Computed properties of RbLi3S2 (C2/m)

RbLi3S2 was modelled from RbAg3S2 (C2/m) by replacing Ag by Li.

r2SCAN: meta-GGA DFT (VASP), gave the structure
HSE06: hybrid DFT (VASP), at the r2SCAN geometry
PBEsol: plane-wave DFT (VASP), relaxed for itself
SevenNet-0+D3(BJ): machine-learned potential, relaxed for itself

Computing times, on virtual CPUs of a shared Intel Xeon server
Method | k-points | One run
r2SCAN (VASP) | 7×7×4 | not given
r2SCAN (GPAW) | 7×7×4 | 9.5 min on 4 CPUs
PBEsol (VASP) | 7×7×4 | not given
TPSSh (VASP) | 4×4×2 | not given
HSE06 (VASP) | 4×4×2 | not given
SevenNet-0+D3(BJ) | n/a | under 1 s on 1 CPU
One run is the wall time to compute the 12-atom cell from scratch, at fixed geometry with those k-points, plus any analysis of its bands, orbitals and charges, which differs between methods.

The formation energy's elemental references include the S8 molecule.

Band gap (eV): r2SCAN gives 3.81, HSE06 gives 4.20, PBEsol gives 3.13
Formation energy (eV/atom): r2SCAN gives −1.433, PBEsol gives −1.250, SevenNet-0+D3(BJ) gives −1.354
Volume per atom (Å³): r2SCAN gives 20.60, PBEsol gives 20.10, SevenNet-0+D3(BJ) gives 19.45
Bulk modulus (GPa): SevenNet-0+D3(BJ) gives 28
Harmonic-mean electron mass (m_e): r2SCAN gives 0.392, PBEsol gives 0.351
Harmonic-mean hole mass (m_e): r2SCAN gives 1.61

In r2SCAN the gap is nearly direct; the valence edge is mainly S p; the conduction edge is mainly S s and Rb s.

At 0 K, SevenNet-0+D3(BJ) finds no imaginary vibration in a supercell of 24 atoms.

The crystal is monoclinic (C2/m). Its primitive cell in POSCAR format:
RbLi3S2
1.0
0 -4.148 0
-7.988 2.074 -0.1774
3.5204 0 -7.3823
S Rb Li
4 2 6
Direct
0.8043 0.6087 0.3408
0.1957 0.3913 0.6592
0.5246 0.0492 0.2709
0.4754 0.9508 0.7291
0.869 0.7379 0.9581
0.131 0.2621 0.0419
0.9367 0.8734 0.6074
0.0633 0.1266 0.3926
0.6887 0.3775 0.4564
0.3113 0.6225 0.5436
0.5976 0.1952 0.6376
0.4024 0.8048 0.3624